Relaxed structures: BeHg2Te3

In BeHg2Te3, one Te atom in 24 (site 4 of 6) was replaced by As or Bi. All runs used one cell of 48 atoms, in which the atoms and the lattice relaxed.

BeHg2Te3 (P3m1), relaxed in r2SCAN+rVV10:
{"group": "P3m1", "cell": {"a": 4.392, "c": 21.942}, "sites": [["Be", "1a", 0, 0, 0.5111], ["Be", "1c", "2/3", "1/3", 0.654], ["Hg", "1a", 0, 0, 0.9913], ["Hg", "1b", "1/3", "2/3", 0.3492], ["Hg", "1b", "1/3", "2/3", 0.8119], ["Hg", "1c", "2/3", "1/3", 0.1704], ["Te", "1a", 0, 0, 0.4015], ["Te", "1a", 0, 0, 0.8651], ["Te", "1b", "1/3", "2/3", 0.2232], ["Te", "1b", "1/3", "2/3", 0.685], ["Te", "1c", "2/3", "1/3", 0.0442], ["Te", "1c", "2/3", "1/3", 0.5431]]}

BeHg2Te3 (P3m1), relaxed in HSEsol:
{"group": "P3m1", "cell": {"a": 4.37, "c": 21.705}, "sites": [["Be", "1b", "1/3", "2/3", 0.5111], ["Be", "1c", "2/3", "1/3", 0.6543], ["Hg", "1a", 0, 0, 0.3493], ["Hg", "1a", 0, 0, 0.8128], ["Hg", "1b", "1/3", "2/3", 0.9919], ["Hg", "1c", "2/3", "1/3", 0.1707], ["Te", "1a", 0, 0, 0.2225], ["Te", "1a", 0, 0, 0.6853], ["Te", "1b", "1/3", "2/3", 0.4006], ["Te", "1b", "1/3", "2/3", 0.865], ["Te", "1c", "2/3", "1/3", 0.0438], ["Te", "1c", "2/3", "1/3", 0.5427]]}

BeHg2Te3 (P3m1), relaxed in HSE06:
{"group": "P3m1", "cell": {"a": 4.417, "c": 21.956}, "sites": [["Be", "1a", 0, 0, 0.489], ["Be", "1b", "1/3", "2/3", 0.3464], ["Hg", "1a", 0, 0, 0.0082], ["Hg", "1b", "1/3", "2/3", 0.8292], ["Hg", "1c", "2/3", "1/3", 0.1876], ["Hg", "1c", "2/3", "1/3", 0.6503], ["Te", "1a", 0, 0, 0.1352], ["Te", "1a", 0, 0, 0.5987], ["Te", "1b", "1/3", "2/3", 0.4571], ["Te", "1b", "1/3", "2/3", 0.9561], ["Te", "1c", "2/3", "1/3", 0.3151], ["Te", "1c", "2/3", "1/3", 0.7771]]}

As substituting for Te (site 4 of 6) in BeHg2Te3 (P3m1), 1 in 24, relaxed in r2SCAN:
{"group": "P3m1", "cell": {"a": 8.807, "c": 21.97}, "sites": [["As", "1a", 0, 0, 0.4062], ["Be", "1a", 0, 0, 0.5067], ["Be", "1c", "2/3", "1/3", 0.6519], ["Be", "3d", 0.0008, 0.5004, 0.508], ["Be", "3d", 0.1669, 0.3337, 0.6513], ["Hg", "1a", 0, 0, 0.9926], ["Hg", "1b", "1/3", "2/3", 0.3568], ["Hg", "1b", "1/3", "2/3", 0.8107], ["Hg", "1c", "2/3", "1/3", 0.1748], ["Hg", "3d", 0.1672, 0.3344, 0.1725], ["Hg", "3d", 0.2967, 0.1484, 0.3545], ["Hg", "3d", 0.3321, 0.166, 0.8102], ["Hg", "3d", 0.501, 0.0019, 0.9914], ["Te", "1a", 0, 0, 0.8655], ["Te", "1b", "1/3", "2/3", 0.2262], ["Te", "1b", "1/3", "2/3", 0.6835], ["Te", "1c", "2/3", "1/3", 0.0466], ["Te", "1c", "2/3", "1/3", 0.5415], ["Te", "3d", 0.1671, 0.3341, 0.5405], ["Te", "3d", 0.1672, 0.3345, 0.045], ["Te", "3d", 0.3315, 0.1658, 0.2259], ["Te", "3d", 0.333, 0.1665, 0.6832], ["Te", "3d", 0.5004, 0.0007, 0.8647], ["Te", "3d", 0.5046, 0.0092, 0.3984]]}

As substituting for Te (site 4 of 6) in BeHg2Te3 (P3m1), 1 in 24, relaxed in PBEsol:
{"group": "P3m1", "cell": {"a": 8.728, "c": 21.741}, "sites": [["As", "1a", 0, 0, 0.4064], ["Be", "1a", 0, 0, 0.5077], ["Be", "1c", "2/3", "1/3", 0.6523], ["Be", "3d", 0.0008, 0.5004, 0.5088], ["Be", "3d", 0.1668, 0.3337, 0.6517], ["Hg", "1a", 0, 0, 0.9917], ["Hg", "1b", "1/3", "2/3", 0.3557], ["Hg", "1b", "1/3", "2/3", 0.8105], ["Hg", "1c", "2/3", "1/3", 0.1745], ["Hg", "3d", 0.1666, 0.3332, 0.1727], ["Hg", "3d", 0.2989, 0.1494, 0.3548], ["Hg", "3d", 0.333, 0.1665, 0.81], ["Hg", "3d", 0.5006, 0.0012, 0.9916], ["Te", "1a", 0, 0, 0.8646], ["Te", "1b", "1/3", "2/3", 0.2258], ["Te", "1b", "1/3", "2/3", 0.6828], ["Te", "1c", "2/3", "1/3", 0.0462], ["Te", "1c", "2/3", "1/3", 0.5412], ["Te", "3d", 0.1668, 0.3337, 0.045], ["Te", "3d", 0.167, 0.3339, 0.5403], ["Te", "3d", 0.332, 0.166, 0.2263], ["Te", "3d", 0.3331, 0.1666, 0.6826], ["Te", "3d", 0.5002, 0.0005, 0.8645], ["Te", "3d", 0.5044, 0.0088, 0.3986]]}

As substituting for Te (site 4 of 6) in BeHg2Te3 (P3m1), 1 in 24, relaxed in r2SCAN+rVV10:
{"group": "P3m1", "cell": {"a": 8.742, "c": 21.878}, "sites": [["As", "1a", 0, 0, 0.4068], ["Be", "1a", 0, 0, 0.5074], ["Be", "1c", "2/3", "1/3", 0.6522], ["Be", "3d", 0.0005, 0.5002, 0.5081], ["Be", "3d", 0.1669, 0.3338, 0.6515], ["Hg", "1a", 0, 0, 0.992], ["Hg", "1b", "1/3", "2/3", 0.3567], ["Hg", "1b", "1/3", "2/3", 0.8105], ["Hg", "1c", "2/3", "1/3", 0.1744], ["Hg", "3d", 0.1673, 0.3345, 0.1722], ["Hg", "3d", 0.296, 0.148, 0.354], ["Hg", "3d", 0.3324, 0.1662, 0.81], ["Hg", "3d", 0.5008, 0.0017, 0.9912], ["Te", "1a", 0, 0, 0.8654], ["Te", "1b", "1/3", "2/3", 0.2267], ["Te", "1b", "1/3", "2/3", 0.6835], ["Te", "1c", "2/3", "1/3", 0.0468], ["Te", "1c", "2/3", "1/3", 0.5415], ["Te", "3d", 0.1671, 0.3341, 0.5405], ["Te", "3d", 0.1671, 0.3342, 0.0453], ["Te", "3d", 0.3316, 0.1658, 0.2262], ["Te", "3d", 0.333, 0.1665, 0.6832], ["Te", "3d", 0.5004, 0.0007, 0.8649], ["Te", "3d", 0.505, 0.01, 0.3983]]}

As substituting for Te (site 4 of 6) in BeHg2Te3 (P3m1), 1 in 24, relaxed in HSE06:
{"group": "P3m1", "cell": {"a": 8.79, "c": 21.905}, "sites": [["As", "1a", 0, 0, 0.4054], ["Be", "1a", 0, 0, 0.5064], ["Be", "1c", "2/3", "1/3", 0.652], ["Be", "3d", 0.0014, 0.5007, 0.5087], ["Be", "3d", 0.1668, 0.3336, 0.6515], ["Hg", "1a", 0, 0, 0.9917], ["Hg", "1b", "1/3", "2/3", 0.3546], ["Hg", "1b", "1/3", "2/3", 0.811], ["Hg", "1c", "2/3", "1/3", 0.1738], ["Hg", "3d", 0.1662, 0.3324, 0.1722], ["Hg", "3d", 0.3001, 0.1501, 0.3548], ["Hg", "3d", 0.3331, 0.1665, 0.8107], ["Hg", "3d", 0.5005, 0.0009, 0.9916], ["Te", "1a", 0, 0, 0.8647], ["Te", "1b", "1/3", "2/3", 0.225], ["Te", "1b", "1/3", "2/3", 0.6836], ["Te", "1c", "2/3", "1/3", 0.046], ["Te", "1c", "2/3", "1/3", 0.5415], ["Te", "3d", 0.1668, 0.3335, 0.0448], ["Te", "3d", 0.167, 0.3339, 0.5407], ["Te", "3d", 0.3324, 0.1662, 0.226], ["Te", "3d", 0.3332, 0.1666, 0.6834], ["Te", "3d", 0.5002, 0.0004, 0.8647], ["Te", "3d", 0.5037, 0.0073, 0.3989]]}

Bi substituting for Te (site 4 of 6) in BeHg2Te3 (P3m1), 1 in 24, spin-polarized, relaxed in r2SCAN:
{"group": "P3m1", "cell": {"a": 8.824, "c": 22.161}, "sites": [["Be", "1a", 0, 0, 0.5176], ["Be", "1c", "2/3", "1/3", 0.6546], ["Be", "3d", 0.1674, 0.3349, 0.6544], ["Be", "3d", 0.5014, 0.0029, 0.5102], ["Bi", "1a", 0, 0, 0.4052], ["Hg", "1a", 0, 0, 0.9932], ["Hg", "1b", "1/3", "2/3", 0.3591], ["Hg", "1b", "1/3", "2/3", 0.8116], ["Hg", "1c", "2/3", "1/3", 0.1603], ["Hg", "3d", 0.0085, 0.5042, 0.99], ["Hg", "3d", 0.1693, 0.3387, 0.1726], ["Hg", "3d", 0.3184, 0.1592, 0.345], ["Hg", "3d", 0.3313, 0.1656, 0.8122], ["Te", "1a", 0, 0, 0.8668], ["Te", "1b", "1/3", "2/3", 0.2291], ["Te", "1b", "1/3", "2/3", 0.6855], ["Te", "1c", "2/3", "1/3", 0.0369], ["Te", "1c", "2/3", "1/3", 0.5444], ["Te", "3d", 0.0006, 0.5003, 0.8644], ["Te", "3d", 0.1671, 0.3342, 0.0457], ["Te", "3d", 0.1673, 0.3347, 0.5443], ["Te", "3d", 0.333, 0.1665, 0.6856], ["Te", "3d", 0.3412, 0.1706, 0.22], ["Te", "3d", 0.5047, 0.0095, 0.4009]]}

Bi substituting for Te (site 4 of 6) in BeHg2Te3 (P3m1), 1 in 24, spin-polarized, relaxed in PBEsol:
{"group": "P3m1", "cell": {"a": 8.739, "c": 21.972}, "sites": [["Be", "1a", 0, 0, 0.5183], ["Be", "1c", "2/3", "1/3", 0.6548], ["Be", "3d", 0.1674, 0.3349, 0.6548], ["Be", "3d", 0.501, 0.0021, 0.5113], ["Bi", "1a", 0, 0, 0.4057], ["Hg", "1a", 0, 0, 0.9927], ["Hg", "1b", "1/3", "2/3", 0.3564], ["Hg", "1b", "1/3", "2/3", 0.8114], ["Hg", "1c", "2/3", "1/3", 0.1618], ["Hg", "3d", 0.0067, 0.5033, 0.9898], ["Hg", "3d", 0.1687, 0.3373, 0.1719], ["Hg", "3d", 0.3221, 0.1611, 0.3456], ["Hg", "3d", 0.3314, 0.1657, 0.8117], ["Te", "1a", 0, 0, 0.8663], ["Te", "1b", "1/3", "2/3", 0.2281], ["Te", "1b", "1/3", "2/3", 0.6851], ["Te", "1c", "2/3", "1/3", 0.0378], ["Te", "1c", "2/3", "1/3", 0.5441], ["Te", "3d", 0.0003, 0.5002, 0.8641], ["Te", "3d", 0.1672, 0.3343, 0.0453], ["Te", "3d", 0.1675, 0.335, 0.5443], ["Te", "3d", 0.3331, 0.1665, 0.6849], ["Te", "3d", 0.3404, 0.1702, 0.2206], ["Te", "3d", 0.504, 0.008, 0.4014]]}

Bi substituting for Te (site 4 of 6) in BeHg2Te3 (P3m1), 1 in 24, spin-polarized, relaxed in r2SCAN+rVV10:
{"group": "P3m1", "cell": {"a": 8.755, "c": 22.078}, "sites": [["Be", "1a", 0, 0, 0.5177], ["Be", "1c", "2/3", "1/3", 0.6552], ["Be", "3d", 0.1674, 0.3348, 0.6545], ["Be", "3d", 0.5016, 0.0033, 0.5104], ["Bi", "1a", 0, 0, 0.4053], ["Hg", "1a", 0, 0, 0.9944], ["Hg", "1b", "1/3", "2/3", 0.361], ["Hg", "1b", "1/3", "2/3", 0.8109], ["Hg", "1c", "2/3", "1/3", 0.1581], ["Hg", "3d", 0.0104, 0.5052, 0.9893], ["Hg", "3d", 0.1703, 0.3405, 0.173], ["Hg", "3d", 0.3176, 0.1588, 0.3439], ["Hg", "3d", 0.3297, 0.1648, 0.812], ["Te", "1a", 0, 0, 0.8682], ["Te", "1b", "1/3", "2/3", 0.2311], ["Te", "1b", "1/3", "2/3", 0.6853], ["Te", "1c", "2/3", "1/3", 0.0353], ["Te", "1c", "2/3", "1/3", 0.5448], ["Te", "3d", 0.0006, 0.5003, 0.8642], ["Te", "3d", 0.1674, 0.3348, 0.5441], ["Te", "3d", 0.1676, 0.3351, 0.0464], ["Te", "3d", 0.3327, 0.1663, 0.6857], ["Te", "3d", 0.3426, 0.1713, 0.2196], ["Te", "3d", 0.5058, 0.0116, 0.401]]}
